Relaxed structures: CsRbNa2Ti2O6

A uniaxial stress strained CsRbNa2Ti2O6 along [100]. Positive strain is tensile. Indices refer to the conventional cell of the ordered crystal (Amm2). The atoms and the rest of the lattice relaxed, so that the only stress is the imposed one.

CsRbNa2Ti2O6 (Amm2), relaxed in r2SCAN:
{"group": "Amm2", "cell": {"a": 5.588, "b": 5.95, "c": 11.069}, "sites": [["Cs", "2a", 0, 0, 0.7684], ["Na", "2a", 0, 0, 0.075], ["Na", "2b", 0.5, 0, 0.9255], ["O", "2a", 0, 0, 0.2913], ["O", "2b", 0.5, 0, 0.708], ["O", "8f", 0.2502, 0.2129, 0.4999], ["Rb", "2b", 0.5, 0, 0.2326], ["Ti", "2a", 0, 0, 0.4497], ["Ti", "2b", 0.5, 0, 0.5499]]}

CsRbNa2Ti2O6 (Amm2), relaxed in r2SCAN+D3(BJ):
{"group": "Amm2", "cell": {"a": 5.573, "b": 5.917, "c": 10.962}, "sites": [["Cs", "2a", 0, 0, 0.7686], ["Na", "2a", 0, 0, 0.0752], ["Na", "2b", 0.5, 0, 0.9252], ["O", "2a", 0, 0, 0.2898], ["O", "2b", 0.5, 0, 0.7096], ["O", "8f", 0.2502, 0.214, 0.5], ["Rb", "2b", 0.5, 0, 0.2319], ["Ti", "2a", 0, 0, 0.4496], ["Ti", "2b", 0.5, 0, 0.5501]]}

CsRbNa2Ti2O6 (Amm2), +1.2% uniaxial strain along [100], relaxed in r2SCAN:
{"group": "Amm2", "cell": {"a": 5.655, "b": 5.946, "c": 11.012}, "sites": [["Cs", "2a", 0, 0, 0.7675], ["Na", "2a", 0, 0, 0.0747], ["Na", "2b", 0.5, 0, 0.9256], ["O", "2a", 0, 0, 0.2913], ["O", "2b", 0.5, 0, 0.7082], ["O", "8f", 0.2503, 0.2127, 0.4999], ["Rb", "2b", 0.5, 0, 0.2332], ["Ti", "2a", 0, 0, 0.4503], ["Ti", "2b", 0.5, 0, 0.5494]]}

CsRbNa2Ti2O6 (Amm2), +1.2% uniaxial strain along [100], relaxed in PBEsol:
{"group": "Amm2", "cell": {"a": 5.626, "b": 5.921, "c": 11.006}, "sites": [["Cs", "2a", 0, 0, 0.7659], ["Na", "2a", 0, 0, 0.0749], ["Na", "2b", 0.5, 0, 0.9255], ["O", "2a", 0, 0, 0.2909], ["O", "2b", 0.5, 0, 0.7086], ["O", "8f", 0.2502, 0.2128, 0.4998], ["Rb", "2b", 0.5, 0, 0.2354], ["Ti", "2a", 0, 0, 0.4501], ["Ti", "2b", 0.5, 0, 0.5495]]}

CsRbNa2Ti2O6 (Amm2), +1.2% uniaxial strain along [100], relaxed in r2SCAN+D3(BJ):
{"group": "Amm2", "cell": {"a": 5.64, "b": 5.913, "c": 10.907}, "sites": [["Cs", "2a", 0, 0, 0.7677], ["Na", "2a", 0, 0, 0.0749], ["Na", "2b", 0.5, 0, 0.9254], ["O", "2a", 0, 0, 0.29], ["O", "2b", 0.5, 0, 0.7097], ["O", "8f", 0.2503, 0.2138, 0.5], ["Rb", "2b", 0.5, 0, 0.2325], ["Ti", "2a", 0, 0, 0.4502], ["Ti", "2b", 0.5, 0, 0.5496]]}

CsRbNa2Ti2O6 (Amm2), +2.4% uniaxial strain along [100], relaxed in r2SCAN:
{"group": "Amm2", "cell": {"a": 5.722, "b": 5.942, "c": 10.961}, "sites": [["Cs", "2a", 0, 0, 0.7668], ["Na", "2a", 0, 0, 0.0744], ["Na", "2b", 0.5, 0, 0.9258], ["O", "2a", 0, 0, 0.2915], ["O", "2b", 0.5, 0, 0.7082], ["O", "8f", 0.2503, 0.2125, 0.5], ["Rb", "2b", 0.5, 0, 0.2336], ["Ti", "2a", 0, 0, 0.4509], ["Ti", "2b", 0.5, 0, 0.5489]]}

CsRbNa2Ti2O6 (Amm2), +2.4% uniaxial strain along [100], relaxed in PBEsol:
{"group": "Amm2", "cell": {"a": 5.693, "b": 5.917, "c": 10.955}, "sites": [["Cs", "2a", 0, 0, 0.7652], ["Na", "2a", 0, 0, 0.0746], ["Na", "2b", 0.5, 0, 0.9257], ["O", "2a", 0, 0, 0.291], ["O", "2b", 0.5, 0, 0.7086], ["O", "8f", 0.2503, 0.2126, 0.4999], ["Rb", "2b", 0.5, 0, 0.2357], ["Ti", "2a", 0, 0, 0.4507], ["Ti", "2b", 0.5, 0, 0.5491]]}

CsRbNa2Ti2O6 (Amm2), +2.4% uniaxial strain along [100], relaxed in r2SCAN+D3(BJ):
{"group": "Amm2", "cell": {"a": 5.706, "b": 5.909, "c": 10.858}, "sites": [["Cs", "2a", 0, 0, 0.767], ["Na", "2a", 0, 0, 0.0746], ["Na", "2b", 0.5, 0, 0.9257], ["O", "2a", 0, 0, 0.2901], ["O", "2b", 0.5, 0, 0.7096], ["O", "8f", 0.2503, 0.2135, 0.5], ["Rb", "2b", 0.5, 0, 0.2329], ["Ti", "2a", 0, 0, 0.4508], ["Ti", "2b", 0.5, 0, 0.5491]]}

CsRbNa2Ti2O6 (Amm2), +3.6% uniaxial strain along [100], relaxed in r2SCAN:
{"group": "Amm2", "cell": {"a": 5.789, "b": 5.939, "c": 10.915}, "sites": [["Cs", "2a", 0, 0, 0.7663], ["Na", "2a", 0, 0, 0.0742], ["Na", "2b", 0.5, 0, 0.926], ["O", "2a", 0, 0, 0.2917], ["O", "2b", 0.5, 0, 0.7082], ["O", "8f", 0.2504, 0.2122, 0.5], ["Rb", "2b", 0.5, 0, 0.2339], ["Ti", "2a", 0, 0, 0.4515], ["Ti", "2b", 0.5, 0, 0.5484]]}

CsRbNa2Ti2O6 (Amm2), +3.6% uniaxial strain along [100], relaxed in PBEsol:
{"group": "Amm2", "cell": {"a": 5.759, "b": 5.912, "c": 10.913}, "sites": [["Cs", "2a", 0, 0, 0.7646], ["Na", "2a", 0, 0, 0.0743], ["Na", "2b", 0.5, 0, 0.926], ["O", "2a", 0, 0, 0.2913], ["O", "2b", 0.5, 0, 0.7085], ["O", "8f", 0.2503, 0.2123, 0.4999], ["Rb", "2b", 0.5, 0, 0.236], ["Ti", "2a", 0, 0, 0.4513], ["Ti", "2b", 0.5, 0, 0.5485]]}

CsRbNa2Ti2O6 (Amm2), +3.6% uniaxial strain along [100], relaxed in r2SCAN+D3(BJ):
{"group": "Amm2", "cell": {"a": 5.773, "b": 5.905, "c": 10.813}, "sites": [["Cs", "2a", 0, 0, 0.7665], ["Na", "2a", 0, 0, 0.0743], ["Na", "2b", 0.5, 0, 0.9259], ["O", "2a", 0, 0, 0.2904], ["O", "2b", 0.5, 0, 0.7096], ["O", "8f", 0.2504, 0.2133, 0.5], ["Rb", "2b", 0.5, 0, 0.2332], ["Ti", "2a", 0, 0, 0.4514], ["Ti", "2b", 0.5, 0, 0.5486]]}

CsRbNa2Ti2O6 (Amm2), +3.6% uniaxial strain along [100], other dimensions held, relaxed in r2SCAN:
{"group": "Amm2", "cell": {"a": 5.789, "b": 5.95, "c": 11.068}, "sites": [["Cs", "2a", 0, 0, 0.7658], ["Na", "2a", 0, 0, 0.0741], ["Na", "2b", 0.5, 0, 0.9261], ["O", "2a", 0, 0, 0.2936], ["O", "2b", 0.5, 0, 0.7061], ["O", "8f", 0.2503, 0.2118, 0.4999], ["Rb", "2b", 0.5, 0, 0.2346], ["Ti", "2a", 0, 0, 0.4516], ["Ti", "2b", 0.5, 0, 0.5483]]}

CsRbNa2Ti2O6 (Amm2), +3.6% uniaxial strain along [100], other dimensions held, relaxed in PBEsol:
{"group": "Amm2", "cell": {"a": 5.759, "b": 5.926, "c": 11.063}, "sites": [["Cs", "2a", 0, 0, 0.7641], ["Na", "2a", 0, 0, 0.0743], ["Na", "2b", 0.5, 0, 0.926], ["O", "2a", 0, 0, 0.2932], ["O", "2b", 0.5, 0, 0.7065], ["O", "8f", 0.2503, 0.2118, 0.4998], ["Rb", "2b", 0.5, 0, 0.2368], ["Ti", "2a", 0, 0, 0.4513], ["Ti", "2b", 0.5, 0, 0.5485]]}

CsRbNa2Ti2O6 (Amm2), +3.6% uniaxial strain along [100], other dimensions held, relaxed in r2SCAN+D3(BJ):
{"group": "Amm2", "cell": {"a": 5.773, "b": 5.918, "c": 10.962}, "sites": [["Cs", "2a", 0, 0, 0.7662], ["Na", "2a", 0, 0, 0.0746], ["Na", "2b", 0.5, 0, 0.9256], ["O", "2a", 0, 0, 0.2922], ["O", "2b", 0.5, 0, 0.7077], ["O", "8f", 0.2503, 0.2128, 0.5], ["Rb", "2b", 0.5, 0, 0.2338], ["Ti", "2a", 0, 0, 0.4514], ["Ti", "2b", 0.5, 0, 0.5485]]}
